Relaxed structures: TiNbWAl

Hydrostatic pressure was applied to TiNbWAl. The atoms and the lattice relaxed at each pressure.

TiNbWAl (P4mm), relaxed in vdW-DF3-opt2 (Quantum ESPRESSO):
{"group": "P4mm", "cell": {"a": 3.269, "c": 6.1}, "sites": [["Al", "1b", 0.5, 0.5, 0.7461], ["Nb", "1a", 0, 0, 0.4825], ["Ti", "1a", 0, 0, 0.9999], ["W", "1b", 0.5, 0.5, 0.2369]]}

TiNbWAl (P4mm), relaxed in LDA (GPAW):
{"group": "P4mm", "cell": {"a": 3.227, "c": 6.038}, "sites": [["Al", "1b", 0.5, 0.5, 0.7461], ["Nb", "1a", 0, 0, 0.4816], ["Ti", "1a", 0, 0, 0.0008], ["W", "1b", 0.5, 0.5, 0.2369]]}

TiNbWAl (P4mm), relaxed in revTPSS (VASP):
{"group": "P4mm", "cell": {"a": 3.263, "c": 6.103}, "sites": [["Al", "1b", 0.5, 0.5, 0.7458], ["Nb", "1a", 0, 0, 0.4828], ["Ti", "1a", 0, 0, 0.9994], ["W", "1b", 0.5, 0.5, 0.2374]]}

TiNbWAl (P4mm), relaxed in HSE06 (our DFT code):
{"group": "P4mm", "cell": {"a": 3.265, "c": 6.138}, "sites": [["Al", "1b", 0.5, 0.5, 0.7448], ["Nb", "1a", 0, 0, 0.4811], ["Ti", "1a", 0, 0, 0.0018], ["W", "1b", 0.5, 0.5, 0.2378]]}

TiNbWAl (P4mm), relaxed in HISS+SOC (our DFT code):
{"group": "P4mm", "cell": {"a": 3.259, "c": 6.131}, "sites": [["Al", "1b", 0.5, 0.5, 0.7449], ["Nb", "1a", 0, 0, 0.4811], ["Ti", "1a", 0, 0, 0.0018], ["W", "1b", 0.5, 0.5, 0.2377]]}

TiNbWAl (P4mm), at 2.5 GPa, relaxed in r2SCAN (our DFT code):
{"group": "P4mm", "cell": {"a": 3.262, "c": 6.1}, "sites": [["Al", "1b", 0.5, 0.5, 0.7458], ["Nb", "1a", 0, 0, 0.4826], ["Ti", "1a", 0, 0, 0.9995], ["W", "1b", 0.5, 0.5, 0.2374]]}

TiNbWAl (P4mm), at 2.5 GPa, relaxed in PBEsol (our DFT code):
{"group": "P4mm", "cell": {"a": 3.241, "c": 6.056}, "sites": [["Al", "1b", 0.5, 0.5, 0.7461], ["Nb", "1a", 0, 0, 0.4826], ["Ti", "1a", 0, 0, 0.9998], ["W", "1b", 0.5, 0.5, 0.2368]]}

TiNbWAl (P4mm), at 2.5 GPa, relaxed in vdW-DF3-opt2 (Quantum ESPRESSO):
{"group": "P4mm", "cell": {"a": 3.256, "c": 6.062}, "sites": [["Al", "1b", 0.5, 0.5, 0.7464], ["Nb", "1a", 0, 0, 0.4834], ["Ti", "1a", 0, 0, 0.9989], ["W", "1b", 0.5, 0.5, 0.2367]]}

TiNbWAl (P4mm), at 2.5 GPa, relaxed in LDA (GPAW):
{"group": "P4mm", "cell": {"a": 3.214, "c": 6.002}, "sites": [["Al", "1b", 0.5, 0.5, 0.7463], ["Nb", "1a", 0, 0, 0.4825], ["Ti", "1a", 0, 0, 0.9998], ["W", "1b", 0.5, 0.5, 0.2368]]}

TiNbWAl (P4mm), at 2.5 GPa, relaxed in revTPSS (VASP):
{"group": "P4mm", "cell": {"a": 3.25, "c": 6.066}, "sites": [["Al", "1b", 0.5, 0.5, 0.7461], ["Nb", "1a", 0, 0, 0.4838], ["Ti", "1a", 0, 0, 0.9984], ["W", "1b", 0.5, 0.5, 0.2372]]}

TiNbWAl (P4mm), at 2.5 GPa, relaxed in HSE06 (our DFT code):
{"group": "P4mm", "cell": {"a": 3.252, "c": 6.101}, "sites": [["Al", "1b", 0.5, 0.5, 0.7451], ["Nb", "1a", 0, 0, 0.482], ["Ti", "1a", 0, 0, 0.0007], ["W", "1b", 0.5, 0.5, 0.2376]]}

TiNbWAl (P4mm), at 2.5 GPa, relaxed in HISS+SOC (our DFT code):
{"group": "P4mm", "cell": {"a": 3.246, "c": 6.097}, "sites": [["Al", "1b", 0.5, 0.5, 0.7452], ["Nb", "1a", 0, 0, 0.4819], ["Ti", "1a", 0, 0, 0.0008], ["W", "1b", 0.5, 0.5, 0.2374]]}

TiNbWAl (P4mm), at 5 GPa, relaxed in r2SCAN (our DFT code):
{"group": "P4mm", "cell": {"a": 3.249, "c": 6.065}, "sites": [["Al", "1b", 0.5, 0.5, 0.7461], ["Nb", "1a", 0, 0, 0.4834], ["Ti", "1a", 0, 0, 0.9986], ["W", "1b", 0.5, 0.5, 0.2372]]}

TiNbWAl (P4mm), at 5 GPa, relaxed in PBEsol (our DFT code):
{"group": "P4mm", "cell": {"a": 3.228, "c": 6.022}, "sites": [["Al", "1b", 0.5, 0.5, 0.7464], ["Nb", "1a", 0, 0, 0.4834], ["Ti", "1a", 0, 0, 0.9989], ["W", "1b", 0.5, 0.5, 0.2366]]}

TiNbWAl (P4mm), at 5 GPa, relaxed in vdW-DF3-opt2 (Quantum ESPRESSO):
{"group": "P4mm", "cell": {"a": 3.242, "c": 6.027}, "sites": [["Al", "1b", 0.5, 0.5, 0.7467], ["Nb", "1a", 0, 0, 0.4843], ["Ti", "1a", 0, 0, 0.9979], ["W", "1b", 0.5, 0.5, 0.2365]]}

TiNbWAl (P4mm), at 5 GPa, relaxed in LDA (GPAW):
{"group": "P4mm", "cell": {"a": 3.203, "c": 5.97}, "sites": [["Al", "1b", 0.5, 0.5, 0.7466], ["Nb", "1a", 0, 0, 0.4833], ["Ti", "1a", 0, 0, 0.9989], ["W", "1b", 0.5, 0.5, 0.2366]]}

TiNbWAl (P4mm), at 5 GPa, relaxed in revTPSS (VASP):
{"group": "P4mm", "cell": {"a": 3.238, "c": 6.033}, "sites": [["Al", "1b", 0.5, 0.5, 0.7464], ["Nb", "1a", 0, 0, 0.4846], ["Ti", "1a", 0, 0, 0.9975], ["W", "1b", 0.5, 0.5, 0.237]]}

TiNbWAl (P4mm), at 5 GPa, relaxed in HSE06 (our DFT code):
{"group": "P4mm", "cell": {"a": 3.239, "c": 6.067}, "sites": [["Al", "1b", 0.5, 0.5, 0.7455], ["Nb", "1a", 0, 0, 0.4828], ["Ti", "1a", 0, 0, 0.9998], ["W", "1b", 0.5, 0.5, 0.2374]]}

TiNbWAl (P4mm), at 5 GPa, relaxed in HISS+SOC (our DFT code):
{"group": "P4mm", "cell": {"a": 3.234, "c": 6.067}, "sites": [["Al", "1b", 0.5, 0.5, 0.7456], ["Nb", "1a", 0, 0, 0.4826], ["Ti", "1a", 0, 0, 0.0001], ["W", "1b", 0.5, 0.5, 0.2372]]}

TiNbWAl (P4mm), at 7.5 GPa, relaxed in r2SCAN (our DFT code):
{"group": "P4mm", "cell": {"a": 3.237, "c": 6.032}, "sites": [["Al", "1b", 0.5, 0.5, 0.7464], ["Nb", "1a", 0, 0, 0.4842], ["Ti", "1a", 0, 0, 0.9978], ["W", "1b", 0.5, 0.5, 0.237]]}

TiNbWAl (P4mm), at 7.5 GPa, relaxed in PBEsol (our DFT code):
{"group": "P4mm", "cell": {"a": 3.216, "c": 5.99}, "sites": [["Al", "1b", 0.5, 0.5, 0.7467], ["Nb", "1a", 0, 0, 0.4842], ["Ti", "1a", 0, 0, 0.9981], ["W", "1b", 0.5, 0.5, 0.2365]]}

TiNbWAl (P4mm), at 7.5 GPa, relaxed in vdW-DF3-opt2 (Quantum ESPRESSO):
{"group": "P4mm", "cell": {"a": 3.23, "c": 5.995}, "sites": [["Al", "1b", 0.5, 0.5, 0.7469], ["Nb", "1a", 0, 0, 0.485], ["Ti", "1a", 0, 0, 0.9971], ["W", "1b", 0.5, 0.5, 0.2363]]}

TiNbWAl (P4mm), at 7.5 GPa, relaxed in LDA (GPAW):
{"group": "P4mm", "cell": {"a": 3.191, "c": 5.939}, "sites": [["Al", "1b", 0.5, 0.5, 0.7468], ["Nb", "1a", 0, 0, 0.484], ["Ti", "1a", 0, 0, 0.9981], ["W", "1b", 0.5, 0.5, 0.2364]]}

TiNbWAl (P4mm), at 7.5 GPa, relaxed in revTPSS (VASP):
{"group": "P4mm", "cell": {"a": 3.225, "c": 6.002}, "sites": [["Al", "1b", 0.5, 0.5, 0.7466], ["Nb", "1a", 0, 0, 0.4853], ["Ti", "1a", 0, 0, 0.9967], ["W", "1b", 0.5, 0.5, 0.2368]]}

TiNbWAl (P4mm), at 7.5 GPa, relaxed in HSE06 (our DFT code):
{"group": "P4mm", "cell": {"a": 3.228, "c": 6.035}, "sites": [["Al", "1b", 0.5, 0.5, 0.7458], ["Nb", "1a", 0, 0, 0.4835], ["Ti", "1a", 0, 0, 0.9989], ["W", "1b", 0.5, 0.5, 0.2372]]}

TiNbWAl (P4mm), at 7.5 GPa, relaxed in HISS+SOC (our DFT code):
{"group": "P4mm", "cell": {"a": 3.222, "c": 6.038}, "sites": [["Al", "1b", 0.5, 0.5, 0.7458], ["Nb", "1a", 0, 0, 0.4832], ["Ti", "1a", 0, 0, 0.9993], ["W", "1b", 0.5, 0.5, 0.237]]}
